Relaxed structures from a DFT study of interstitial B in GaAs (F-43m)

They can include metastable forms, forms that only their symmetry keeps from distorting, and reference structures, such as a clean host or a free molecule. Many lattices were held, and may come from another functional.

A supercell with the defect (32 As, 1 B and 32 Ga atoms, charge +1), relaxed in r2SCAN:
65
Lattice="0 11.3437 0 -11.3437 0 0 0 0 11.3437" pbc="T T T"
Ga -0.042 0.061 0.04
Ga -8.578 2.868 0.041
Ga -2.888 2.851 0.023
Ga -0.025 5.713 0.023
As -4.296 1.393 1.395
As -7.076 4.213 1.386
As -1.425 4.25 1.424
As -9.911 7.122 1.394
As -4.242 7.068 1.391
As -7.103 9.928 1.442
As -1.387 9.902 1.386
As -9.958 1.44 1.47
Ga -8.522 0.004 2.849
Ga -2.764 0.005 2.763
Ga -5.684 2.814 2.839
Ga -8.523 5.59 2.762
Ga -2.834 5.66 2.833
Ga -11.332 8.509 2.839
Ga -5.657 8.482 2.797
Ga -0.025 2.851 2.886
As -7.071 6.959 4.132
As -4.134 9.897 4.132
As -4.242 4.218 4.241
As -1.392 7.068 4.241
As -7.111 1.41 4.282
As -1.396 1.393 4.295
As -9.911 4.222 4.294
As -9.928 9.937 4.281
Ga -5.491 0.041 5.489
Ga -8.558 8.317 5.489
Ga -2.841 2.814 5.682
Ga -5.657 5.624 5.655
Ga -11.331 5.667 5.682
Ga -2.799 8.482 5.655
Ga -11.31 0 5.772
Ga -8.518 2.792 5.772
As -6.443 9.269 6.441
As -4.283 1.41 7.11
As -1.387 4.213 7.075
As -7.103 4.268 7.101
As -4.133 6.959 7.069
As -9.928 7.109 7.109
As -1.443 9.928 7.101
As -9.909 1.391 7.328
Ga -7.73 10.556 7.729
Ga -2.85 0.004 8.52
Ga -5.773 2.792 8.517
Ga -2.764 5.59 8.521
Ga -8.521 5.676 8.52
Ga -11.31 8.599 8.516
Ga -0.042 2.868 8.577
Ga -5.491 8.317 8.557
B -8.857 0.339 8.855
As -7.329 1.391 9.908
As -4.296 4.222 9.91
As -7.111 7.109 9.926
As -1.396 7.122 9.91
As -4.283 9.937 9.926
As -9.909 10.156 9.907
As -1.472 1.44 9.957
As -9.958 4.298 9.957
Ga -5.773 0 11.308
Ga -5.683 5.667 11.33
Ga -2.841 8.509 11.33
Ga -8.518 8.599 11.308

A supercell with the defect (108 As, 1 B and 108 Ga atoms, charge +1), relaxed in r2SCAN:
217
Lattice="0 17.0155 0 -17.0155 0 0 0 0 17.0155" pbc="T T T"
Ga -5.682 0.007 0.005
Ga -2.88 2.867 0.031
Ga -5.693 5.682 0.008
Ga -0.031 5.716 0.031
Ga -14.186 8.518 0.005
Ga -8.515 8.505 0.002
Ga -2.846 8.529 0.008
Ga -11.35 11.354 0.004
Ga -5.669 11.351 0.002
Ga -8.518 14.186 0.004
Ga -0.074 0.071 0.074
Ga -14.25 2.91 0.074
As -9.98 1.409 1.373
As -4.278 1.426 1.435
As -12.768 4.276 1.44
As -7.11 4.25 1.415
As -1.437 4.273 1.437
As -15.606 7.113 1.435
As -9.932 7.083 1.412
As -4.263 7.098 1.419
As -12.766 9.935 1.416
As -7.089 9.924 1.409
As -1.415 9.945 1.415
As -15.589 12.815 1.373
As -9.932 12.768 1.419
As -4.247 12.767 1.412
As -12.776 15.612 1.445
As -7.099 15.601 1.416
As -1.44 15.604 1.44
As -15.634 1.454 1.473
Ga -8.538 0.003 2.812
Ga -2.846 0.016 2.846
Ga -11.354 2.833 2.833
Ga -5.693 2.844 2.846
Ga -14.195 5.682 2.846
Ga -8.516 5.671 2.835
Ga -11.347 8.505 2.827
Ga -5.676 8.512 2.837
Ga -0.008 8.529 2.846
Ga -8.504 11.34 2.824
Ga -14.182 11.374 2.812
Ga -2.835 11.352 2.835
Ga -17.013 14.191 2.833
Ga -11.345 14.181 2.843
Ga -5.668 14.183 2.827
Ga -14.2 0.02 2.858
Ga -0.031 2.867 2.88
Ga -2.85 5.687 2.85
As -7.11 1.414 4.246
As -9.932 4.247 4.247
As -12.761 7.08 4.244
As -15.594 9.946 4.246
As -9.919 9.916 4.237
As -7.081 12.755 4.237
As -1.412 12.767 4.247
As -4.244 15.596 4.244
As -12.767 1.426 4.264
As -1.435 1.426 4.278
As -15.606 4.27 4.278
As -4.263 4.255 4.263
As -7.091 7.086 4.25
As -1.419 7.098 4.263
As -4.25 9.927 4.25
As -12.766 12.765 4.253
As -15.606 15.603 4.264
As -9.93 15.602 4.253
Ga -5.646 0.008 5.646
Ga -14.188 8.482 5.646
Ga -11.34 11.329 5.647
Ga -8.493 14.176 5.647
Ga -11.343 0.006 5.672
Ga -0.005 0.007 5.682
Ga -14.186 2.841 5.682
Ga -8.515 2.839 5.669
Ga -2.846 2.844 5.693
Ga -11.347 5.663 5.668
Ga -5.676 5.673 5.676
Ga -0.008 5.682 5.693
Ga -8.506 8.502 5.665
Ga -2.837 8.512 5.676
Ga -5.665 11.342 5.665
Ga -0.002 11.351 5.669
Ga -14.185 14.179 5.672
Ga -2.827 14.183 5.668
As -12.748 9.873 7.038
As -7.038 15.583 7.038
As -15.597 1.417 7.103
As -9.928 1.422 7.093
As -4.246 1.414 7.11
As -7.089 4.245 7.089
As -12.766 4.252 7.099
As -1.415 4.25 7.11
As -15.594 7.082 7.11
As -9.919 7.073 7.081
As -4.25 7.086 7.091
As -7.08 9.915 7.08
As -1.409 9.924 7.089
As -9.905 12.741 7.057
As -15.601 12.764 7.093
As -4.237 12.755 7.081
As -12.759 15.594 7.086
As -1.416 15.601 7.099
Ga -8.42 0.012 8.42
Ga -14.191 11.256 8.42
Ga -2.812 0.003 8.538
Ga -17.011 2.832 8.53
Ga -11.35 2.84 8.518
Ga -5.669 2.839 8.515
Ga -14.182 5.648 8.538
Ga -8.504 5.661 8.504
Ga -2.835 5.671 8.516
Ga -11.34 8.483 8.493
Ga -5.665 8.502 8.506
Ga -0.002 8.505 8.515
Ga -8.494 11.33 8.494
Ga -2.824 11.34 8.504
Ga -11.322 14.158 8.458
Ga -5.647 14.176 8.493
Ga -0.004 14.186 8.518
Ga -14.172 17.009 8.506
As -12.733 12.63 9.794
As -9.794 15.569 9.794
As -7.093 1.422 9.928
As -4.247 4.247 9.932
As -9.932 4.255 9.932
As -12.766 7.089 9.93
As -7.081 7.073 9.919
As -1.412 7.083 9.932
As -15.601 9.928 9.928
As -9.905 9.892 9.905
As -4.237 9.916 9.919
As -7.057 12.741 9.905
As -1.419 12.768 9.932
As -4.253 15.602 9.93
As -12.777 1.411 9.95
As -1.373 1.409 9.98
As -15.589 4.209 9.98
As -15.591 15.612 9.95
Ga -11.151 0.041 11.151
Ga -14.221 13.988 11.151
Ga -5.672 0.006 11.343
Ga -11.345 5.679 11.345
Ga -5.668 5.663 11.347
Ga -14.185 8.508 11.343
Ga -8.493 8.483 11.34
Ga -2.827 8.505 11.347
Ga -11.322 11.294 11.322
Ga -5.647 11.329 11.34
Ga -8.458 14.158 11.322
Ga -2.843 14.181 11.345
Ga -8.518 2.84 11.35
Ga -2.833 2.833 11.354
Ga -17.013 5.669 11.354
Ga -0.004 11.354 11.35
Ga -16.974 0.006 11.452
Ga -14.186 2.795 11.452
As -12.138 14.974 12.138
As -7.038 9.873 12.748
As -9.794 12.63 12.733
As -9.95 1.411 12.777
As -4.264 1.426 12.767
As -12.776 4.28 12.776
As -7.099 4.252 12.766
As -1.44 4.276 12.768
As -15.606 7.1 12.767
As -9.93 7.089 12.766
As -4.244 7.08 12.761
As -12.759 9.922 12.759
As -1.416 9.935 12.766
As -15.591 12.786 12.777
As -4.253 12.765 12.766
As -7.086 15.594 12.759
As -1.445 15.612 12.776
As -15.598 1.418 13.012
Ga -13.427 16.263 13.427
Ga -2.858 0.02 14.2
Ga -11.452 2.795 14.186
Ga -5.682 2.841 14.186
Ga -8.538 5.648 14.182
Ga -14.2 5.694 14.2
Ga -2.846 5.682 14.195
Ga -11.343 8.508 14.185
Ga -5.646 8.482 14.188
Ga -0.005 8.518 14.186
Ga -14.172 11.342 14.172
Ga -8.42 11.256 14.191
Ga -2.812 11.374 14.182
Ga -11.151 13.988 14.221
Ga -5.672 14.179 14.185
Ga -16.974 14.288 14.186
Ga -8.506 17.009 14.172
Ga -0.074 2.91 14.25
B -14.555 0.375 14.555
As -13.012 1.418 15.598
As -7.103 1.417 15.597
As -1.473 1.454 15.634
As -9.98 4.209 15.589
As -15.634 4.308 15.634
As -4.278 4.27 15.606
As -12.767 7.1 15.606
As -7.11 7.082 15.594
As -1.435 7.113 15.606
As -15.597 9.939 15.597
As -9.928 9.928 15.601
As -4.246 9.946 15.594
As -12.777 12.786 15.591
As -7.093 12.764 15.601
As -1.373 12.815 15.589
As -9.95 15.612 15.591
As -4.264 15.603 15.606
As -15.598 15.848 15.598
Ga -11.452 0.006 16.974
Ga -8.53 2.832 17.011
Ga -11.354 5.669 17.013
Ga -17.011 11.366 17.011
Ga -2.833 14.191 17.013
Ga -14.186 14.288 16.974

A supercell with the defect (32 As, 1 B and 32 Ga atoms, charge +1), relaxed in HSE06 with r2SCAN's correction to the forces for the k-mesh:
65
Lattice="0 11.3332 0 -11.3332 0 0 0 0 11.3332" pbc="T T T"
Ga -0.044 0.074 0.043
Ga -8.575 2.875 0.044
Ga -2.89 2.862 0.031
Ga -0.03 5.721 0.03
As -4.297 1.406 1.4
As -7.074 4.223 1.389
As -1.429 4.262 1.429
As -9.906 7.13 1.398
As -4.244 7.078 1.398
As -7.101 9.935 1.444
As -1.389 9.908 1.389
As -9.954 1.453 1.474
Ga -2.767 0.018 2.767
Ga -5.683 2.826 2.844
Ga -8.521 5.598 2.765
Ga -2.838 5.67 2.838
Ga -11.327 8.515 2.843
Ga -5.659 8.491 2.803
Ga -8.519 0.018 2.851
Ga -0.031 2.862 2.89
As -7.071 6.969 4.135
As -4.137 9.905 4.137
As -4.244 4.231 4.245
As -1.398 7.078 4.244
As -7.111 1.425 4.283
As -1.4 1.406 4.297
As -9.906 4.233 4.296
As -9.924 9.943 4.282
Ga -5.493 0.059 5.493
Ga -8.56 8.324 5.492
Ga -2.844 2.826 5.683
Ga -5.658 5.637 5.658
Ga -11.327 5.676 5.682
Ga -2.803 8.491 5.659
Ga -11.303 0.016 5.773
Ga -8.517 2.803 5.774
As -6.423 9.256 6.423
As -4.283 1.425 7.11
As -1.388 4.223 7.075
As -7.1 4.278 7.1
As -4.135 6.97 7.071
As -9.924 7.116 7.11
As -1.444 9.935 7.101
As -9.898 1.399 7.328
Ga -7.713 10.545 7.713
Ga -2.851 0.018 8.519
Ga -5.774 2.803 8.517
Ga -2.765 5.598 8.521
Ga -8.518 5.684 8.518
Ga -11.302 8.606 8.516
Ga -0.044 2.876 8.575
Ga -5.492 8.324 8.56
B -8.841 0.342 8.841
As -7.328 1.399 9.898
As -4.296 4.233 9.906
As -7.11 7.116 9.924
As -1.398 7.13 9.906
As -4.282 9.943 9.924
As -9.899 10.163 9.898
As -1.474 1.454 9.954
As -9.952 4.307 9.953
Ga -5.773 0.016 11.303
Ga -5.682 5.676 11.327
Ga -2.843 8.515 11.327
Ga -8.516 8.606 11.302

A supercell with the defect (32 As, 1 B and 32 Ga atoms, charge +1), relaxed in PBEsol with r2SCAN's correction to the forces for the k-mesh:
65
Lattice="0 11.3667 0 -11.3667 0 0 0 0 11.3667" pbc="T T T"
Ga -0.034 0.078 0.034
Ga -8.603 2.875 0.034
Ga -2.903 2.875 0.034
Ga -0.034 5.744 0.034
As -4.313 1.412 1.406
As -7.093 4.227 1.384
As -1.434 4.276 1.434
As -4.26 7.102 1.407
As -9.936 7.155 1.406
As -1.384 9.936 1.384
As -9.985 1.461 1.482
As -7.123 9.965 1.453
Ga -2.766 0.022 2.766
Ga -8.548 5.607 2.766
Ga -2.848 5.689 2.848
Ga -5.679 8.519 2.822
Ga -8.546 0.02 2.861
Ga -5.701 2.836 2.857
Ga -0.034 2.875 2.903
Ga -11.362 8.541 2.857
As -7.103 6.992 4.149
As -4.149 9.946 4.149
As -7.14 1.437 4.298
As -1.406 1.412 4.313
As -9.936 4.248 4.313
As -4.26 4.25 4.26
As -1.407 7.102 4.26
As -9.961 9.982 4.298
Ga -5.522 0.072 5.522
Ga -8.597 8.363 5.522
Ga -2.857 2.836 5.701
Ga -11.362 5.698 5.701
Ga -5.679 5.663 5.679
Ga -2.822 8.519 5.679
Ga -11.337 0.021 5.797
Ga -8.547 2.811 5.797
As -6.378 9.221 6.379
As -4.298 1.437 7.14
As -1.384 4.227 7.093
As -7.123 4.296 7.123
As -4.149 6.992 7.103
As -9.961 7.14 7.14
As -1.453 9.965 7.123
As -9.911 1.387 7.355
Ga -7.691 10.532 7.691
Ga -2.861 0.02 8.545
Ga -5.797 2.811 8.547
Ga -2.766 5.607 8.548
Ga -8.546 5.702 8.545
Ga -11.337 8.638 8.547
Ga -0.034 2.875 8.603
Ga -5.522 8.363 8.597
B -8.838 0.313 8.838
As -7.355 1.387 9.911
As -4.313 4.248 9.936
As -1.406 7.155 9.936
As -9.911 10.197 9.911
As -1.482 1.461 9.985
As -9.985 4.324 9.985
As -7.14 7.14 9.961
As -4.298 9.982 9.961
Ga -5.797 0.021 11.337
Ga -8.547 8.638 11.337
Ga -5.701 5.698 11.362
Ga -2.857 8.541 11.362
